Relaxed structures: K2SnGeSb2

In K2SnGeSb2, one Sn atom in 8 (site 1 of 2) was replaced by In or Bi. All runs used one cell of 48 atoms, in which the atoms and the lattice relaxed.

K2SnGeSb2 (P3m1), relaxed in r2SCAN:
{"group": "P3m1", "cell": {"a": 4.292, "c": 25.972}, "sites": [["Ge", "1a", 0, 0, 0.6043], ["Ge", "1a", 0, 0, 0.847], ["K", "1b", "1/3", "2/3", 0.2525], ["K", "1b", "1/3", "2/3", 0.7527], ["K", "1c", "2/3", "1/3", 0.5098], ["K", "1c", "2/3", "1/3", 0.9951], ["Sb", "1b", "1/3", "2/3", 0.4116], ["Sb", "1b", "1/3", "2/3", 0.8962], ["Sb", "1c", "2/3", "1/3", 0.1544], ["Sb", "1c", "2/3", "1/3", 0.6535], ["Sn", "1a", 0, 0, 0.0984], ["Sn", "1a", 0, 0, 0.3556]]}

K2SnGeSb2 (P3m1), relaxed in PBEsol:
{"group": "P3m1", "cell": {"a": 4.256, "c": 25.73}, "sites": [["Ge", "1a", 0, 0, 0.6042], ["Ge", "1a", 0, 0, 0.8468], ["K", "1b", "1/3", "2/3", 0.2523], ["K", "1b", "1/3", "2/3", 0.7526], ["K", "1c", "2/3", "1/3", 0.5099], ["K", "1c", "2/3", "1/3", 0.9948], ["Sb", "1b", "1/3", "2/3", 0.412], ["Sb", "1b", "1/3", "2/3", 0.8965], ["Sb", "1c", "2/3", "1/3", 0.1548], ["Sb", "1c", "2/3", "1/3", 0.654], ["Sn", "1a", 0, 0, 0.0979], ["Sn", "1a", 0, 0, 0.3552]]}

In substituting for Sn (site 1 of 2) in K2SnGeSb2 (P3m1), 1 in 8, spin-polarized, relaxed in r2SCAN:
{"group": "P3m1", "cell": {"a": 8.589, "c": 25.943}, "sites": [["Ge", "1a", 0, 0, 0.153], ["Ge", "1a", 0, 0, 0.3953], ["Ge", "3d", 0.0001, 0.5001, 0.3954], ["Ge", "3d", 0.5, 0, 0.153], ["In", "1a", 0, 0, 0.6484], ["K", "1b", "1/3", "2/3", 0.0046], ["K", "1b", "1/3", "2/3", 0.492], ["K", "1c", "2/3", "1/3", 0.2476], ["K", "1c", "2/3", "1/3", 0.7451], ["K", "3d", 0.1667, 0.3334, 0.2476], ["K", "3d", 0.1672, 0.3343, 0.7472], ["K", "3d", 0.333, 0.1665, 0.0046], ["K", "3d", 0.3338, 0.1669, 0.4908], ["Sb", "1b", "1/3", "2/3", 0.3465], ["Sb", "1b", "1/3", "2/3", 0.8463], ["Sb", "1c", "2/3", "1/3", 0.1039], ["Sb", "1c", "2/3", "1/3", 0.5891], ["Sb", "3d", 0.1646, 0.3292, 0.5877], ["Sb", "3d", 0.1667, 0.3333, 0.104], ["Sb", "3d", 0.3334, 0.1667, 0.3464], ["Sb", "3d", 0.3344, 0.1672, 0.8458], ["Sn", "1a", 0, 0, 0.9012], ["Sn", "3d", 0.0055, 0.5027, 0.6433], ["Sn", "3d", 0.5002, 0.0005, 0.9019]]}

In substituting for Sn (site 1 of 2) in K2SnGeSb2 (P3m1), 1 in 8, spin-polarized, relaxed in PBEsol:
{"group": "P3m1", "cell": {"a": 8.511, "c": 25.714}, "sites": [["Ge", "1a", 0, 0, 0.1532], ["Ge", "1a", 0, 0, 0.3953], ["Ge", "3d", 0.0002, 0.5001, 0.3955], ["Ge", "3d", 0.5, 0, 0.1531], ["In", "1a", 0, 0, 0.6504], ["K", "1b", "1/3", "2/3", 0.0049], ["K", "1b", "1/3", "2/3", 0.4931], ["K", "1c", "2/3", "1/3", 0.2477], ["K", "1c", "2/3", "1/3", 0.744], ["K", "3d", 0.1667, 0.3334, 0.2478], ["K", "3d", 0.1675, 0.335, 0.7475], ["K", "3d", 0.3327, 0.1664, 0.0047], ["K", "3d", 0.3346, 0.1673, 0.4907], ["Sb", "1b", "1/3", "2/3", 0.3461], ["Sb", "1b", "1/3", "2/3", 0.8462], ["Sb", "1c", "2/3", "1/3", 0.1036], ["Sb", "1c", "2/3", "1/3", 0.589], ["Sb", "3d", 0.1624, 0.3249, 0.587], ["Sb", "3d", 0.1666, 0.3333, 0.1037], ["Sb", "3d", 0.3335, 0.1667, 0.3459], ["Sb", "3d", 0.3353, 0.1677, 0.8454], ["Sn", "1a", 0, 0, 0.9014], ["Sn", "3d", 0.0076, 0.5038, 0.6431], ["Sn", "3d", 0.5003, 0.0006, 0.9026]]}

Bi substituting for Sn (site 1 of 2) in K2SnGeSb2 (P3m1), 1 in 8, spin-polarized, relaxed in r2SCAN:
{"group": "P3m1", "cell": {"a": 8.604, "c": 26.074}, "sites": [["Bi", "1a", 0, 0, 0.6386], ["Ge", "1a", 0, 0, 0.1525], ["Ge", "1a", 0, 0, 0.3948], ["Ge", "3d", 0.5, 0.0001, 0.1526], ["Ge", "3d", 0.5006, 0.0011, 0.3938], ["K", "1b", "1/3", "2/3", 0.0059], ["K", "1b", "1/3", "2/3", 0.4829], ["K", "1c", "2/3", "1/3", 0.2469], ["K", "1c", "2/3", "1/3", 0.7509], ["K", "3d", 0.1666, 0.3332, 0.2465], ["K", "3d", 0.1675, 0.335, 0.7502], ["K", "3d", 0.3335, 0.1668, 0.0062], ["K", "3d", 0.334, 0.167, 0.4887], ["Sb", "1b", "1/3", "2/3", 0.345], ["Sb", "1b", "1/3", "2/3", 0.8469], ["Sb", "1c", "2/3", "1/3", 0.1038], ["Sb", "1c", "2/3", "1/3", 0.5897], ["Sb", "3d", 0.1667, 0.3335, 0.1037], ["Sb", "3d", 0.177, 0.354, 0.5881], ["Sb", "3d", 0.3324, 0.1662, 0.3454], ["Sb", "3d", 0.3325, 0.1663, 0.8468], ["Sn", "1a", 0, 0, 0.9028], ["Sn", "3d", 0.5002, 0.0004, 0.9025], ["Sn", "3d", 0.5015, 0.0031, 0.6472]]}

Bi substituting for Sn (site 1 of 2) in K2SnGeSb2 (P3m1), 1 in 8, spin-polarized, relaxed in PBEsol:
{"group": "P3m1", "cell": {"a": 8.52, "c": 25.861}, "sites": [["Bi", "1a", 0, 0, 0.638], ["Ge", "1a", 0, 0, 0.1528], ["Ge", "1a", 0, 0, 0.3951], ["Ge", "3d", 0.5001, 0.0001, 0.153], ["Ge", "3d", 0.5006, 0.0011, 0.394], ["K", "1b", "1/3", "2/3", 0.006], ["K", "1b", "1/3", "2/3", 0.4825], ["K", "1c", "2/3", "1/3", 0.247], ["K", "1c", "2/3", "1/3", 0.7517], ["K", "3d", 0.1666, 0.3332, 0.2465], ["K", "3d", 0.1673, 0.3346, 0.7504], ["K", "3d", 0.3336, 0.1668, 0.489], ["K", "3d", 0.3337, 0.1668, 0.0062], ["Sb", "1b", "1/3", "2/3", 0.3446], ["Sb", "1b", "1/3", "2/3", 0.8464], ["Sb", "1c", "2/3", "1/3", 0.1035], ["Sb", "1c", "2/3", "1/3", 0.5886], ["Sb", "3d", 0.1668, 0.3335, 0.1035], ["Sb", "3d", 0.1781, 0.3562, 0.5874], ["Sb", "3d", 0.3321, 0.166, 0.8465], ["Sb", "3d", 0.3322, 0.1661, 0.345], ["Sn", "1a", 0, 0, 0.9035], ["Sn", "3d", 0.5001, 0.0003, 0.9029], ["Sn", "3d", 0.5024, 0.0047, 0.6476]]}
